Computed properties of InAl2Se3 (C2/m)

This crystal was derived from GaAl2Te3 (C2/m) by replacing Te by Se, then replacing Ga by In.

Structure relaxed by HSE06+D3 in the program VASP. Also run on that structure: MS0 (VASP). Relaxed separately: r2SCAN+D3(BJ) (VASP) and the machine-learned potential SevenNet-0+D3(BJ).

Computing times, on virtual CPUs of a shared Intel Xeon server
Method | k-points | One run
HSE06+D3 (VASP) | 4×4×2 | 13 min on 16 CPUs
r2SCAN+D3(BJ) (VASP) | 7×7×3 | 5.1 min on 2 CPUs
MS0 (VASP) | 7×7×3 | 10 min on 1 CPU
SevenNet-0+D3(BJ) | n/a | under 1 s on 1 CPU
One run is the wall time to compute the 12-atom cell from scratch, at fixed geometry with those k-points, plus any analysis of its bands, orbitals and charges, which differs between methods. Semilocal runs correct the energies, forces and stresses of HSE06+D3 (VASP) for a coarse k-mesh, and a single run's time leaves them out.

HSE06+D3 (VASP): In tests on layered crystals, this functional mostly had a layer's own lattice within 1%, but put the layers 2 to 3% too far apart. MS0 is the first meta-GGA “made simple”. MS0 typically makes a semiconductor's gap 0.6 eV too narrow. The HSE06+D3 k-mesh is coarse, which can put its gap about 0.05 eV off.

The crystal is monoclinic, C2/m (No. 12), with a = 17.768 Å, b = 3.797 Å, c = 10.048 Å, β = 105.7°. Its sites are Al 4i (0.1279, 0, 0.4286), 4i (0.5679, 0, 0.0858); In 4i (0.2468, 0, 0.3177); Se 4i (0.1497, 0, 0.0588), 4i (0.1486, 0, 0.6745), 4i (0.5473, 0, 0.3240).

Property | Method and value
Band gap (eV) | HSE06+D3 gives 2.24, r2SCAN+D3(BJ) gives 1.83, MS0 gives 2.03
Formation energy (eV/atom) | r2SCAN+D3(BJ) gives −0.739, SevenNet-0+D3(BJ) gives −0.590
Volume per atom (Å³) | HSE06+D3 gives 27.20, r2SCAN+D3(BJ) gives 26.66, SevenNet-0+D3(BJ) gives 25.60
Bulk modulus (GPa) | SevenNet-0+D3(BJ) gives 26
Harmonic-mean electron mass (m_e) | HSE06+D3 gives 0.328

In HSE06+D3 the gap is indirect; the valence edge is mainly Se p. Rev-vdW-DF2 in the program VASP disagrees on the band gap, giving 1.25 eV.

At 0 K, SevenNet-0+D3(BJ) finds no imaginary vibration in a supercell of 24 atoms.